Relaxed structures: Ni3Sn2S2

In Ni3Sn2S2, one S atom in 8 was replaced by Se or Te. All runs used one cell of 28 atoms, in which the atoms and the lattice relaxed.

Ni3Sn2S2 (R-3m), relaxed in PBEsol (VASP):
{"group": "R-3m", "cell": {"a": 5.421, "c": 13.041}, "sites": [["Ni", "9e", 0, 0.5, 0], ["S", "6c", 0, 0, 0.2187], ["Sn", "3a", 0, 0, 0], ["Sn", "3b", 0, 0, 0.5]]}

Ni3Sn2S2 (R-3m), relaxed in SCAN (VASP):
{"group": "R-3m", "cell": {"a": 5.468, "c": 12.99}, "sites": [["Ni", "9e", 0, 0.5, 0], ["S", "6c", 0, 0, 0.2197], ["Sn", "3a", 0, 0, 0], ["Sn", "3b", 0, 0, 0.5]]}

Se substituting for S in Ni3Sn2S2 (R-3m), 1 in 8, relaxed in PBEsol (VASP):
{"group": "R3m", "cell": {"a": 10.849, "c": 13.125}, "sites": [["Ni", "9b", 0.0844, 0.1687, 0.6612], ["Ni", "9b", 0.1675, 0.0838, 0.3335], ["Ni", "18c", 0.0837, 0.4168, 0.6676], ["S", "3a", 0, 0, 0.2207], ["S", "9b", 0.1668, 0.3336, 0.1144], ["S", "9b", 0.1689, 0.3378, 0.5512], ["Se", "3a", 0, 0, 0.7874], ["Sn", "3a", 0, 0, 0.0109], ["Sn", "3a", 0, 0, 0.4988], ["Sn", "9b", 0.0012, 0.5006, 0.4999], ["Sn", "9b", 0.1671, 0.3342, 0.332]]}

Te substituting for S in Ni3Sn2S2 (R-3m), 1 in 8, relaxed in PBEsol (VASP) (doubtful):
{"group": "R3m", "cell": {"a": 10.866, "c": 13.275}, "sites": [["Ni", "9b", 0.0847, 0.1695, 0.6543], ["Ni", "9b", 0.1685, 0.0843, 0.3337], ["Ni", "18c", 0.0836, 0.4158, 0.6693], ["S", "3a", 0, 0, 0.2235], ["S", "9b", 0.167, 0.3339, 0.1139], ["S", "9b", 0.1715, 0.343, 0.5507], ["Sn", "3a", 0, 0, 0.0206], ["Sn", "3a", 0, 0, 0.4964], ["Sn", "9b", 0.1669, 0.3339, 0.8336], ["Sn", "9b", 0.1677, 0.3354, 0.3304], ["Te", "3a", 0, 0, 0.7939]]}
